Relaxed structures: Ga3Te2Se

The amount of As in Ga3Te2Se was varied, by putting it in place of one Te atom (site 1 of 4) in cells of 36, 24 and 12 atoms. In each cell the atoms and the lattice relaxed.

Ga3Te2Se (Cm), relaxed in PBE+D3(BJ) (GPAW):
{"group": "Cm", "cell": {"a": 16.871, "b": 4.009, "c": 10.238, "beta": 103.59}, "sites": [["Ga", "2a", 0.0665, 0.5, 0.0878], ["Ga", "2a", 0.1391, 0, 0.4309], ["Ga", "2a", 0.2394, 0, 0.2944], ["Ga", "2a", 0.2546, 0.5, 0.6947], ["Ga", "2a", 0.3633, 0.5, 0.573], ["Ga", "2a", 0.4369, 0, 0.9169], ["Se", "2a", 0.1539, 0, 0.0605], ["Se", "2a", 0.1611, 0, 0.6779], ["Te", "2a", 0.0371, 0.5, 0.3367], ["Te", "2a", 0.3381, 0.5, 0.9505], ["Te", "2a", 0.3447, 0.5, 0.3083], ["Te", "2a", 0.4653, 0, 0.6685]]}

As substituting for Te (site 1 of 4) in Ga3Te2Se (Cm), 8.33% As, relaxed in PBE+D3(BJ) (GPAW):
36
Lattice="-2.6056 0 9.8995 -8.284 -6.0177 -0.1981 8.284 -6.0177 0.1981" pbc="T T T"
Te -5.721 -5.997 0.335
As 2.604 -8.024 0.53
Te 2.563 -4.032 0.533
Ga 0.974 -9.847 0.846
Ga 0.974 -6.2 0.846
Ga 0.854 -2.006 0.844
Ga 3.228 -8.024 2.905
Ga -4.989 -6.015 2.884
Se -3.483 -8.024 3.137
Se -3.514 -4.003 3.14
Ga 3.295 -4.014 3.082
Te -0.277 -10.012 3.266
Te -0.277 -6.035 3.266
Se 4.77 -6.026 3.338
Te -0.301 -2.006 3.279
Ga -7.145 -6.007 4.054
Ga 1.184 -8.024 4.305
Ga 1.139 -4.022 4.252
Ga -3.784 -8.024 5.583
Ga -3.822 -4.006 5.574
Ga 4.462 -6.023 5.772
Te -2.363 -10.042 6.56
Te -2.363 -6.005 6.56
Te -2.374 -2.006 6.567
Te -7.549 -6.021 6.675
Ga -5.827 -8.024 6.926
Te 0.715 -8.024 6.935
Ga -5.846 -4.006 6.948
Te 0.735 -4.008 6.873
Ga 2.438 -6.023 7.146
Ga -3.509 -2.006 9.04
Ga -3.447 -10.022 9.08
Ga -3.447 -6.025 9.08
Se -5.031 -8.024 9.262
Se -5.027 -4.022 9.284
Se 3.257 -6.008 9.482

As substituting for Te (site 1 of 4) in Ga3Te2Se (Cm), 12.5% As, relaxed in PBE+D3(BJ) (GPAW):
24
Lattice="0.0279 -8.0208 -0.0163 8.2258 -2.0342 0.2383 -2.5467 4.0395 9.8501" pbc="T T T"
As 2.627 -8.019 0.484
Te 2.569 -4.01 0.517
Ga 1.005 -6.183 0.824
Ga 0.99 -1.845 0.833
Ga 3.236 -0.004 2.872
Ga 3.282 -4.014 3.067
Te -0.274 -6.03 3.229
Te -0.29 -2.006 3.236
Se 4.776 -6.02 3.334
Se 4.762 -1.995 3.34
Ga 1.127 -4.011 4.247
Ga 1.172 -0.004 4.219
Ga 4.506 -6.02 5.764
Ga 4.493 -1.994 5.77
Te 5.927 -4.002 6.76
Te 0.76 -0.005 6.843
Te 5.916 0.007 6.778
Te 0.754 -4.008 6.888
Ga 2.478 -6.004 7.141
Ga 2.475 -2.004 7.161
Ga 4.847 -4.017 9.279
Ga 4.826 0.01 9.294
Se 3.283 -2.012 9.496
Se 3.239 2.005 9.491

As substituting for Te (site 1 of 4) in Ga3Te2Se (Cm), 25% As, relaxed in PBE+D3(BJ) (GPAW):
12
Lattice="0 -4.003 0 -8.1515 2.0015 -0.2633 2.4848 0 -9.6528" pbc="T T T"
As -3.143 -2.002 -9.48
Ga -4.555 0 -9.106
Ga -2.455 -2.002 -7.108
Te -5.954 0 -6.76
Se -0.963 0 -6.663
Ga -4.529 -2.002 -5.734
Ga -1.228 0 -4.239
Te 0.224 -2.002 -3.273
Te -4.932 -2.002 -3.08
Ga -3.218 0 -2.82
Ga -0.843 -2.002 -0.744
Se -2.405 0 -0.488
